Relaxed structures: ThPd

Films of ThPd with (001) faces were cut to different thicknesses. Each has the bulk's composition, and bare surfaces. The in-plane lattice was held at the bulk's, and all atoms relaxed.

The (001) surface of ThPd (Pnma), 14.5 Å film, relaxed in r2SCAN:
20
Lattice="7.293 0 0 0 4.5792 0 0 0 26.269" pbc="T T F"
Th 5.659 3.434 6.533
Pd 3.979 1.145 6.744
Th 1.218 1.145 8.057
Pd 3.12 3.434 8.246
Pd 6.907 3.434 9.189
Th 4.932 1.145 9.423
Pd 0.334 1.145 11.014
Th 2.254 3.434 11.046
Pd 3.988 1.145 12.286
Th 5.99 3.434 12.337
Th 1.303 1.145 13.932
Pd 3.305 3.434 13.983
Th 5.039 1.145 15.223
Pd 6.959 3.434 15.255
Th 2.361 3.434 16.846
Pd 0.386 1.145 17.08
Pd 4.173 1.145 18.023
Th 6.075 3.434 18.212
Pd 3.314 3.434 19.525
Th 1.634 1.145 19.736

The (001) surface of ThPd (Pnma), 14.5 Å film, relaxed in PBEsol:
20
Lattice="7.2007 0 0 0 4.5209 0 0 0 26.269" pbc="T T F"
Th 5.644 3.391 6.629
Pd 3.958 1.13 6.795
Th 1.203 1.13 8.093
Pd 3.093 3.391 8.252
Pd 6.835 3.391 9.278
Th 4.858 1.13 9.475
Pd 0.332 1.13 11.035
Th 2.25 3.391 11.046
Pd 3.929 1.13 12.311
Th 5.922 3.391 12.35
Th 1.278 1.13 13.919
Pd 3.271 3.391 13.958
Th 4.95 1.13 15.223
Pd 6.869 3.391 15.234
Th 2.343 3.391 16.794
Pd 0.365 1.13 16.991
Pd 4.108 1.13 18.017
Th 5.998 3.391 18.176
Pd 3.242 3.391 19.474
Th 1.557 1.13 19.64
